Relaxed structures: Sc5Sb4S

Films of Sc5Sb4S with (110) faces were cut to different thicknesses. Each has the bulk's composition, and bare surfaces. Indices refer to the conventional cell of the ordered crystal (I4/mmm). On the cubic axes of the simpler crystal in which S and Sb aren't told apart, (110) is of the type {100}. The in-plane lattice was held at the bulk's, and all atoms relaxed.

The (110) surface of Sc5Sb4S (I4/mmm), 5.7 Å film, relaxed in r2SCAN:
20
Lattice="5.7802 0 0 -2.8901 14.3494 0 0 0 15.851" pbc="T T F"
Sb 2.89 2.793 6.176
Sb 0 11.557 6.176
Sb 0 5.666 6.258
Sb 2.89 8.683 6.258
S 0 0 6.611
Sc 2.89 0 6.741
Sc 0 2.719 6.733
Sc 2.89 5.743 6.679
Sc 0 8.606 6.679
Sc 2.89 11.63 6.733
Sc 0 0 9.11
Sc 2.89 2.719 9.118
Sc 0 11.63 9.118
S 2.89 0 9.24
Sc 0 5.743 9.172
Sc 2.89 8.606 9.172
Sb 2.89 5.666 9.593
Sb 0 8.683 9.593
Sb 0 2.793 9.675
Sb 2.89 11.557 9.675

The (110) surface of Sc5Sb4S (I4/mmm), 5.7 Å film, relaxed in PBEsol:
20
Lattice="5.7016 0 0 -2.8508 14.163 0 0 0 15.851" pbc="T T F"
Sb 2.851 2.771 6.184
Sb 0 11.392 6.184
Sb 0 5.584 6.254
Sb 2.851 8.579 6.254
S 0 0 6.609
Sc 0 2.664 6.75
Sc 2.851 5.678 6.703
Sc 0 8.485 6.703
Sc 2.851 11.499 6.75
Sc 2.851 0 6.753
Sc 0 0 9.098
Sc 2.851 2.664 9.101
Sc 0 5.678 9.148
Sc 2.851 8.485 9.148
Sc 0 11.499 9.101
S 2.851 0 9.242
Sb 2.851 5.584 9.597
Sb 0 8.579 9.597
Sb 0 2.771 9.667
Sb 2.851 11.392 9.667

The (110) surface of Sc5Sb4S (I4/mmm), 8.6 Å film, relaxed in r2SCAN:
30
Lattice="5.7802 0 0 -2.8901 14.3494 0 0 0 18.7021" pbc="T T F"
Sb 2.89 2.775 6.248
Sb 0 11.575 6.248
Sb 0 5.655 6.282
Sb 2.89 8.695 6.282
Sc 2.89 5.752 6.527
Sc 0 8.597 6.527
Sc 0 2.659 6.573
Sc 2.89 11.69 6.573
S 0 0 6.702
Sc 2.89 0 6.841
Sc 0 0 9.351
S 2.89 0 9.351
Sc 2.89 2.695 9.351
Sb 0 2.858 9.351
Sb 2.89 5.651 9.351
Sc 0 5.773 9.351
Sc 2.89 8.577 9.351
Sb 0 8.699 9.351
Sb 2.89 11.491 9.351
Sc 0 11.654 9.351
Sc 2.89 0 11.861
S 0 0 12
Sc 0 2.659 12.129
Sc 2.89 11.69 12.129
Sc 2.89 5.752 12.175
Sc 0 8.597 12.175
Sb 0 5.655 12.42
Sb 2.89 8.695 12.42
Sb 2.89 2.775 12.454
Sb 0 11.575 12.454

The (110) surface of Sc5Sb4S (I4/mmm), 8.6 Å film, relaxed in PBEsol:
30
Lattice="5.7016 0 0 -2.8508 14.163 0 0 0 18.7021" pbc="T T F"
Sb 2.851 2.758 6.293
Sb 0 5.572 6.318
Sb 2.851 8.591 6.318
Sb 0 11.405 6.293
Sc 0 2.599 6.602
Sc 2.851 5.688 6.557
Sc 0 8.475 6.557
Sc 2.851 11.564 6.602
S 0 0 6.713
Sc 2.851 0 6.867
Sc 0 0 9.351
S 2.851 0 9.351
Sc 2.851 2.637 9.351
Sb 0 2.835 9.351
Sb 2.851 5.561 9.351
Sc 0 5.713 9.351
Sc 2.851 8.45 9.351
Sb 0 8.602 9.351
Sb 2.851 11.328 9.351
Sc 0 11.526 9.351
Sc 2.851 0 11.835
S 0 0 11.989
Sc 0 2.599 12.1
Sc 2.851 5.688 12.145
Sc 0 8.475 12.145
Sc 2.851 11.564 12.1
Sb 2.851 2.758 12.409
Sb 0 5.572 12.384
Sb 2.851 8.591 12.384
Sb 0 11.405 12.409

The (110) surface of Sc5Sb4S (I4/mmm), 11.4 Å film, relaxed in r2SCAN:
40
Lattice="5.7802 0 0 -2.8901 14.3494 0 0 0 21.5531" pbc="T T F"
Sb 2.89 2.75 6.208
Sb 0 5.649 6.211
Sb 2.89 8.701 6.211
Sb 0 11.6 6.208
Sc 2.89 5.746 6.533
Sc 0 8.603 6.533
Sc 0 2.651 6.627
Sc 2.89 11.698 6.627
S 0 0 6.782
Sc 2.89 0 6.911
Sc 0 5.772 9.224
Sc 2.89 8.577 9.224
Sc 2.89 2.701 9.258
Sc 0 11.649 9.258
Sc 0 0 9.423
S 2.89 0 9.442
Sb 0 2.853 9.414
Sb 2.89 5.661 9.371
Sb 0 8.688 9.371
Sb 2.89 11.496 9.414
S 0 0 12.111
Sc 2.89 0 12.13
Sb 2.89 2.853 12.139
Sb 0 11.496 12.139
Sb 0 5.661 12.182
Sb 2.89 8.688 12.182
Sc 0 2.701 12.296
Sc 2.89 5.772 12.329
Sc 0 8.577 12.329
Sc 2.89 11.649 12.296
Sc 0 0 14.643
S 2.89 0 14.771
Sc 2.89 2.651 14.926
Sc 0 11.698 14.926
Sc 0 5.746 15.02
Sc 2.89 8.603 15.02
Sb 0 2.75 15.345
Sb 2.89 5.649 15.342
Sb 0 8.701 15.342
Sb 2.89 11.6 15.345

The (110) surface of Sc5Sb4S (I4/mmm), 11.4 Å film, relaxed in PBEsol:
40
Lattice="5.7016 0 0 -2.8508 14.163 0 0 0 21.5531" pbc="T T F"
Sb 2.851 2.733 6.257
Sb 0 5.567 6.254
Sb 2.851 8.596 6.254
Sb 0 11.43 6.257
Sc 2.851 5.679 6.594
Sc 0 8.484 6.594
Sc 0 2.597 6.682
Sc 2.851 11.566 6.682
S 0 0 6.812
Sc 2.851 0 6.951
Sc 0 5.713 9.228
Sc 2.851 8.45 9.228
Sc 2.851 2.634 9.266
Sc 0 11.529 9.266
Sc 0 0 9.44
Sb 0 2.831 9.444
Sb 2.851 5.57 9.41
Sb 0 8.593 9.41
Sb 2.851 11.332 9.444
S 2.851 0 9.463
S 0 0 12.09
Sc 2.851 0 12.113
Sb 2.851 2.831 12.109
Sb 0 5.57 12.144
Sb 2.851 8.593 12.144
Sb 0 11.332 12.109
Sc 0 2.634 12.287
Sc 2.851 5.713 12.325
Sc 0 8.45 12.325
Sc 2.851 11.529 12.287
Sc 0 0 14.602
S 2.851 0 14.741
Sc 2.851 2.597 14.871
Sc 0 11.566 14.871
Sc 0 5.679 14.959
Sc 2.851 8.484 14.959
Sb 0 2.733 15.296
Sb 2.851 5.567 15.299
Sb 0 8.596 15.299
Sb 2.851 11.43 15.296
